Relaxed structures: In5P2As3

In In5P2As3, every P atom was replaced by N or Sb. Each began in the structure of In5P2As3, and the atoms and the lattice relaxed within its symmetry.

In5P2As3 (C2), relaxed in vdW-DF-cx (VASP):
{"group": "C2", "cell": {"a": 13.466, "b": 6.027, "c": 9.524, "beta": 134.95}, "sites": [["As", "2b", 0, 0.7997, 0.5], ["As", "4c", 0.0982, 0.3, 0.2963], ["In", "2a", 0, 0.0352, 0], ["In", "4c", 0.1062, 0.5498, 0.808], ["In", "4c", 0.2021, 0.0577, 0.6062], ["P", "4c", 0.1998, 0.8001, 0.0979]]}

In5P2As3 (C2), relaxed in LDA (CP2K):
{"group": "C2", "cell": {"a": 13.327, "b": 5.964, "c": 9.426, "beta": 134.96}, "sites": [["As", "2b", 0, 0.7998, 0.5], ["As", "4c", 0.0982, 0.3, 0.2966], ["In", "2a", 0, 0.0359, 0], ["In", "4c", 0.1061, 0.5498, 0.8078], ["In", "4c", 0.2021, 0.0573, 0.6061], ["P", "4c", 0.1997, 0.8, 0.098]]}

In5N2As3 (C2), relaxed in PBEsol (Quantum ESPRESSO):
{"group": "C2", "cell": {"a": 12.353, "b": 5.639, "c": 8.793, "beta": 133.85}, "sites": [["As", "2b", 0, 0.7963, 0.5], ["As", "4c", 0.0902, 0.2987, 0.2797], ["In", "2a", 0, 0.9695, 0], ["In", "4c", 0.1383, 0.5474, 0.8475], ["In", "4c", 0.2104, 0.0981, 0.6341], ["N", "4c", 0.1964, 0.7979, 0.0858]]}

In5N2As3 (C2), relaxed in LDA (CP2K):
{"group": "C2", "cell": {"a": 12.312, "b": 5.605, "c": 8.763, "beta": 134.0}, "sites": [["As", "2b", 0, 0.7967, 0.5], ["As", "4c", 0.0904, 0.2987, 0.2803], ["In", "2a", 0, 0.9715, 0], ["In", "4c", 0.1373, 0.5474, 0.8462], ["In", "4c", 0.2106, 0.0967, 0.6338], ["N", "4c", 0.1964, 0.7981, 0.0859]]}

In5Sb2As3 (C2), relaxed in r2SCAN (VASP):
{"group": "C2", "cell": {"a": 14.029, "b": 6.292, "c": 9.924, "beta": 134.86}, "sites": [["As", "2b", 0, 0.7992, 0.5], ["As", "4c", 0.1042, 0.2995, 0.3075], ["In", "2a", 0, 0.0806, 0], ["In", "4c", 0.0873, 0.5493, 0.7838], ["In", "4c", 0.1955, 0.0358, 0.5881], ["Sb", "4c", 0.1996, 0.8005, 0.1029]]}

In5Sb2As3 (C2), relaxed in vdW-DF-cx (VASP):
{"group": "C2", "cell": {"a": 14.021, "b": 6.289, "c": 9.918, "beta": 134.87}, "sites": [["As", "2b", 0, 0.7991, 0.5], ["As", "4c", 0.1042, 0.2995, 0.3079], ["In", "2a", 0, 0.0813, 0], ["In", "4c", 0.0877, 0.5492, 0.7843], ["In", "4c", 0.1956, 0.0355, 0.5884], ["Sb", "4c", 0.1993, 0.8005, 0.1028]]}

In5Sb2As3 (C2), relaxed in LDA (CP2K):
{"group": "C2", "cell": {"a": 13.867, "b": 6.216, "c": 9.809, "beta": 134.89}, "sites": [["As", "2b", 0, 0.7993, 0.5], ["As", "4c", 0.104, 0.2995, 0.3074], ["In", "2a", 0, 0.0797, 0], ["In", "4c", 0.0878, 0.5494, 0.7845], ["In", "4c", 0.1958, 0.0361, 0.5886], ["Sb", "4c", 0.1996, 0.8005, 0.1029]]}
